Relaxed structures: La3GeN3O2

In La3GeN3O2, every La atom was replaced by Y or Lu. Each began in the structure of La3GeN3O2, and the atoms and the lattice relaxed within its symmetry.

La3GeN3O2 (Fmm2), relaxed in PBEsol (VASP):
{"group": "Fmm2", "cell": {"a": 9.605, "b": 11.423, "c": 9.452}, "sites": [["Ge", "8c", 0, 0.2468, 0.5048], ["La", "4a", 0, 0, 0.3259], ["La", "4a", 0, 0, 0.6693], ["La", "8b", 0.25, 0.25, 0.2445], ["La", "8d", 0.1759, 0, 0.0016], ["N", "8c", 0, 0.1459, 0.1488], ["N", "16e", 0.1499, 0.1469, 0.5003], ["O", "8c", 0, 0.147, 0.8517], ["O", "8d", 0.2428, 0, 0.7506]]}

Y3GeN3O2 (Fmm2), unstable to distortion according to a learned potential, relaxed in PBEsol (VASP):
{"group": "Fmm2", "cell": {"a": 9.044, "b": 11.049, "c": 8.895}, "sites": [["Ge", "8c", 0, 0.2473, 0.5036], ["N", "8c", 0, 0.1426, 0.1532], ["N", "16e", 0.1549, 0.1442, 0.5007], ["O", "8c", 0, 0.1418, 0.8465], ["O", "8d", 0.2426, 0, 0.7522], ["Y", "4a", 0, 0, 0.3271], ["Y", "4a", 0, 0, 0.6679], ["Y", "8b", 0.25, 0.25, 0.2425], ["Y", "8d", 0.1756, 0, 0.0032]]}

Lu3GeN3O2 (Fmm2), unstable to distortion according to a learned potential, relaxed in PBEsol (VASP):
{"group": "Fmm2", "cell": {"a": 8.877, "b": 10.946, "c": 8.729}, "sites": [["Ge", "8c", 0, 0.2474, 0.5028], ["Lu", "4a", 0, 0, 0.3269], ["Lu", "4a", 0, 0, 0.667], ["Lu", "8b", 0.25, 0.25, 0.2401], ["Lu", "8d", 0.1758, 0, 0.0039], ["N", "8c", 0, 0.1416, 0.1546], ["N", "16e", 0.1569, 0.1435, 0.5024], ["O", "8c", 0, 0.1416, 0.8436], ["O", "8d", 0.2429, 0, 0.7533]]}

Y3GeN3O2 (Fmm2), held on the lattice of La3GeN3O2, relaxed in r2SCAN (VASP):
{"group": "Fmm2", "cell": {"a": 9.708, "b": 11.472, "c": 9.553}, "sites": [["Ge", "8c", 0, 0.2473, 0.5038], ["N", "8c", 0, 0.1439, 0.1469], ["N", "16e", 0.1461, 0.1431, 0.5219], ["O", "8c", 0, 0.1391, 0.86], ["O", "8d", 0.2496, 0, 0.7598], ["Y", "4a", 0, 0, 0.306], ["Y", "4a", 0, 0, 0.6755], ["Y", "8b", 0.25, 0.25, 0.2039], ["Y", "8d", 0.1877, 0, 0.9912]]}

Y3GeN3O2 (Fmm2), held on the lattice of La3GeN3O2, relaxed in PBEsol (VASP):
{"group": "Fmm2", "cell": {"a": 9.605, "b": 11.423, "c": 9.452}, "sites": [["Ge", "8c", 0, 0.2472, 0.5029], ["N", "8c", 0, 0.1435, 0.1477], ["N", "16e", 0.1473, 0.1425, 0.5212], ["O", "8c", 0, 0.1383, 0.858], ["O", "8d", 0.2498, 0, 0.7586], ["Y", "4a", 0, 0, 0.3085], ["Y", "4a", 0, 0, 0.6752], ["Y", "8b", 0.25, 0.25, 0.2058], ["Y", "8d", 0.1864, 0, 0.9929]]}
